Relaxed structures: TaNbAs4

In TaNbAs4, a fraction x of the As atoms was replaced by P. Every composition used one cell of 12 atoms with 8 of these sites, and the atoms and the lattice relaxed.

TaNbAs4 (P1), relaxed in GAM (VASP):
12
Lattice="-2.3284 1.6635 -4.0809 0.0019 6.6571 0.0002 5.5762 -1.6629 -4.1105" pbc="T T T"
As 1.98 1.664 -6.55
As 1.981 4.993 -6.549
As -0.237 3.329 -4.568
As -0.236 6.658 -4.568
As 2.917 1.665 -4.214
As 2.918 4.994 -4.214
Nb 1.631 0 -2.55
Nb 1.632 3.328 -2.55
As -0.461 1.663 -2.089
As -0.46 4.992 -2.089
Ta 0.002 3.329 -0.023
Ta 0.003 6.657 -0.023

TaNbAs4 (P1), relaxed in HSE06 (our DFT code):
12
Lattice="-2.3064 1.6947 -4.0531 0.0017 6.7837 0.0011 5.473 -1.6952 -4.0541" pbc="T T T"
Ta 3.167 3.39 -8.105
Ta 3.167 6.782 -8.104
As 1.955 1.696 -6.458
As 1.956 5.088 -6.457
As -0.237 3.391 -4.563
As -0.236 6.783 -4.563
As 2.814 1.695 -4.192
As 2.815 5.087 -4.191
Nb 1.6 0.001 -2.544
Nb 1.601 3.393 -2.544
As -0.466 1.695 -2.04
As -0.465 5.087 -2.039

Ta2Nb2As5P3 (P1), relaxed in PBEsol (our DFT code):
12
Lattice="-2.2541 1.6579 -3.9787 0.0002 6.6344 0.0011 5.4141 -1.6591 -4.0172" pbc="T T T"
As 1.951 1.649 -6.375
As 1.993 4.977 -6.284
P -0.254 3.311 -4.509
P -0.253 6.636 -4.494
As 2.813 1.668 -4.133
P 2.828 4.972 -4.087
Ta -2.223 4.979 -3.99
Nb 1.583 -0.019 -2.528
Nb 1.594 3.336 -2.524
As -0.463 1.662 -2.038
As -0.471 4.974 -2.025
Ta 0 6.63 -0.014

Ta2Nb2As5P3 (P1), relaxed in GAM (VASP):
12
Lattice="-2.255 1.6316 -3.9425 -0.003 6.5235 0.0005 5.5447 -1.6336 -4.0541" pbc="T T T"
As 2.017 1.609 -6.392
As 2.083 4.901 -6.259
P -0.289 3.253 -4.467
P -0.289 6.53 -4.445
As 2.944 1.65 -4.123
P 2.974 4.884 -4.04
Nb 1.636 -0.025 -2.513
Nb 1.649 3.286 -2.502
As -0.419 1.635 -2.086
As -0.432 4.889 -2.072
Ta 0.032 3.266 -0.043
Ta -0.008 6.516 -0.046

Ta2Nb2As5P3 (P1), relaxed in HSE06 (our DFT code):
12
Lattice="-2.2606 1.669 -3.9784 -0.001 6.6765 0.0008 5.4273 -1.6704 -4.0156" pbc="T T T"
As 1.956 1.662 -6.364
As 1.995 5.012 -6.277
P -0.261 3.334 -4.512
P -0.262 6.68 -4.497
As 2.817 1.676 -4.136
P 2.824 5.001 -4.098
Ta -2.233 5.01 -3.986
Nb 1.59 -0.018 -2.528
Nb 1.6 3.356 -2.524
As -0.452 1.671 -2.037
As -0.459 5.005 -2.023
Ta -0.005 6.672 -0.011

Ta2Nb2As5P3 (P1), relaxed in HISS (our DFT code):
12
Lattice="-2.2543 1.6655 -3.9613 -0.0006 6.6638 0.001 5.4102 -1.667 -3.9971" pbc="T T T"
As 1.951 1.659 -6.33
As 1.988 5.002 -6.246
P -0.265 3.328 -4.491
P -0.266 6.666 -4.477
As 2.807 1.672 -4.123
P 2.813 4.992 -4.087
Ta -2.228 5 -3.967
Nb 1.586 -0.017 -2.518
Nb 1.595 3.349 -2.514
As -0.446 1.668 -2.027
As -0.452 4.996 -2.014
Ta -0.006 6.659 -0.008

TaNbAs2P2 (P1), relaxed in r2SCAN (our DFT code):
12
Lattice="-2.2643 1.6771 -3.9642 0.0012 6.7112 0.0005 5.4186 -1.6771 -3.9908" pbc="T T T"
As 1.986 1.676 -6.256
As 1.986 5.032 -6.255
P -0.284 3.355 -4.494
P -0.284 6.71 -4.493
P 2.821 1.68 -4.085
P 2.822 5.035 -4.085
Ta 5.41 1.679 -4
Ta 5.411 5.035 -4
Nb 1.603 0 -2.539
Nb 1.603 3.355 -2.539
As -0.457 1.678 -2.034
As -0.456 5.034 -2.034

TaNbAs2P2 (P1), relaxed in PBEsol (our DFT code):
12
Lattice="-2.2478 1.6511 -3.9524 0.0009 6.6061 0.0003 5.3782 -1.651 -3.9783" pbc="T T T"
As 1.964 1.649 -6.236
As 1.965 4.952 -6.235
P -0.262 3.302 -4.482
P -0.261 6.605 -4.482
P 2.809 1.654 -4.06
P 2.809 4.957 -4.06
Nb 1.587 0 -2.53
Nb 1.587 3.303 -2.53
As -0.475 1.653 -2.034
As -0.474 4.956 -2.034
Ta -0.006 3.304 -0.017
Ta -0.006 6.607 -0.017

TaNbAs2P2 (P1), relaxed in GAM (VASP):
12
Lattice="-2.2403 1.6204 -3.9006 -0.0002 6.4811 -0.0001 5.4945 -1.6204 -4.0029" pbc="T T T"
As 2.047 1.619 -6.192
As 2.047 4.86 -6.192
P -0.295 3.24 -4.421
P -0.295 6.48 -4.421
P 2.943 1.621 -4.007
P 2.943 4.861 -4.007
Nb 1.641 0 -2.515
Nb 1.641 3.24 -2.515
As -0.431 1.622 -2.086
As -0.431 4.862 -2.086
Ta -0.016 3.241 -0.051
Ta -0.016 6.481 -0.051

TaNbAs2P2 (P1), relaxed in HSE06 (our DFT code):
12
Lattice="-2.2542 1.6621 -3.9508 0.0003 6.6501 0.0006 5.3921 -1.6626 -3.9762" pbc="T T T"
As 1.969 1.663 -6.226
As 1.969 4.988 -6.226
P -0.269 3.324 -4.483
P -0.269 6.65 -4.483
P 2.807 1.662 -4.067
P 2.807 4.987 -4.066
Ta 5.383 1.662 -3.989
Ta 5.383 4.987 -3.989
Nb 1.594 0 -2.528
Nb 1.594 3.325 -2.528
As -0.462 1.662 -2.031
As -0.462 4.987 -2.031

TaNbAs2P2 (P1), relaxed in HISS (our DFT code):
12
Lattice="-2.248 1.66 -3.9355 0.0003 6.6419 0.0007 5.3733 -1.6607 -3.9587" pbc="T T T"
As 1.962 1.661 -6.197
As 1.962 4.982 -6.196
P -0.273 3.32 -4.464
P -0.273 6.641 -4.464
P 2.794 1.66 -4.058
P 2.794 4.981 -4.057
Ta 5.364 1.66 -3.969
Ta 5.365 4.981 -3.968
Nb 1.588 0 -2.519
Nb 1.588 3.321 -2.518
As -0.456 1.66 -2.021
As -0.456 4.981 -2.021

TaNbAsP3 (P1), relaxed in r2SCAN (our DFT code):
12
Lattice="-2.2122 1.6569 -3.9047 0.0011 6.6307 0.0007 5.412 -1.6572 -3.9981" pbc="T T T"
P 1.982 1.657 -6.333
P 1.982 4.972 -6.333
P -0.224 3.314 -4.379
P -0.223 6.629 -4.379
As 2.788 1.658 -4.177
As 2.789 4.974 -4.177
Ta -2.193 1.657 -3.873
Ta -2.192 4.972 -3.873
Nb 1.597 0 -2.463
Nb 1.598 3.315 -2.462
P -0.376 1.658 -1.951
P -0.375 4.973 -1.951

TaNbAsP3 (P1), relaxed in PBEsol (our DFT code):
12
Lattice="-2.195 1.6318 -3.8885 0.0011 6.5312 0.001 5.3746 -1.6325 -3.9843" pbc="T T T"
P 1.958 1.631 -6.317
P 1.958 4.897 -6.317
P -0.198 3.264 -4.356
P -0.198 6.529 -4.355
As 2.769 1.634 -4.159
As 2.77 4.899 -4.158
Ta -2.172 1.632 -3.858
Ta -2.171 4.898 -3.858
Nb 1.587 0 -2.448
Nb 1.587 3.265 -2.448
P -0.387 1.634 -1.947
P -0.387 4.899 -1.947

TaNbAsP3 (P1), relaxed in GAM (VASP):
12
Lattice="-2.1466 1.5885 -3.7607 -0.0002 6.3537 -0.0001 5.5591 -1.5886 -4.0248" pbc="T T T"
P 2.094 1.588 -6.3
P 2.094 4.765 -6.3
As 2.933 1.588 -4.136
P -0.198 3.176 -4.139
As 2.933 4.765 -4.136
P -0.198 6.353 -4.139
Ta -2.133 1.589 -3.761
Ta -2.133 4.766 -3.761
Nb 1.689 0 -2.375
Nb 1.688 3.177 -2.375
P -0.249 1.589 -1.99
P -0.249 4.766 -1.99

TaNbAsP3 (P1), relaxed in HSE06 (our DFT code):
12
Lattice="-2.2029 1.6426 -3.8918 -0.0001 6.5714 0.0005 5.3829 -1.6433 -3.9814" pbc="T T T"
P 1.959 1.643 -6.306
P 1.959 4.929 -6.306
P -0.209 3.285 -4.367
P -0.209 6.571 -4.367
As 2.772 1.642 -4.162
As 2.772 4.928 -4.161
Ta -2.183 1.643 -3.859
Ta -2.183 4.928 -3.859
Nb 1.588 0 -2.452
Nb 1.588 3.286 -2.452
P -0.382 1.643 -1.946
P -0.382 4.929 -1.946

TaNbAsP3 (P1), relaxed in HISS (our DFT code):
12
Lattice="-2.198 1.6405 -3.8779 0 6.5634 0.0005 5.3649 -1.6412 -3.9638" pbc="T T T"
Ta 3.185 -0.001 -7.808
Ta 3.185 3.281 -7.808
P 1.953 1.641 -6.274
P 1.953 4.923 -6.274
P -0.215 3.281 -4.352
P -0.215 6.563 -4.352
As 2.762 1.64 -4.149
As 2.762 4.922 -4.149
Nb 1.581 0 -2.444
Nb 1.581 3.282 -2.444
P -0.378 1.641 -1.939
P -0.378 4.923 -1.938

TaNbP4 (P1), relaxed in GAM (VASP) (doubtful: it relaxed to a cell whose proportions differ from the given one's by over 8%):
12
Lattice="-2.1073 1.5587 -3.6402 0 6.2321 -0.0012 5.5489 -1.5574 -3.9519" pbc="T T T"
P 2.141 1.561 -6.043
P 2.141 4.677 -6.043
P 2.986 1.557 -3.962
Ta 5.502 1.559 -3.979
P -0.207 3.116 -4.025
P 2.986 4.673 -3.963
Ta 5.502 4.675 -3.979
P -0.207 6.232 -4.026
Nb 1.721 0 -2.377
Nb 1.721 3.116 -2.377
P -0.228 1.559 -2.024
P -0.228 4.675 -2.025

TaNbP4 (P1), relaxed in HSE06 (our DFT code):
12
Lattice="-2.187 1.6304 -3.8388 0.0002 6.524 0.001 5.3069 -1.6315 -3.9066" pbc="T T T"
Ta 3.1 3.261 -7.72
Ta 3.1 6.523 -7.719
P 1.95 1.63 -6.114
P 1.95 4.892 -6.114
P -0.225 3.261 -4.327
P -0.225 6.523 -4.326
P 2.735 1.63 -4.069
P 2.735 4.892 -4.069
Nb 1.582 0 -2.458
Nb 1.583 3.262 -2.457
P -0.397 1.632 -1.95
P -0.397 4.894 -1.95
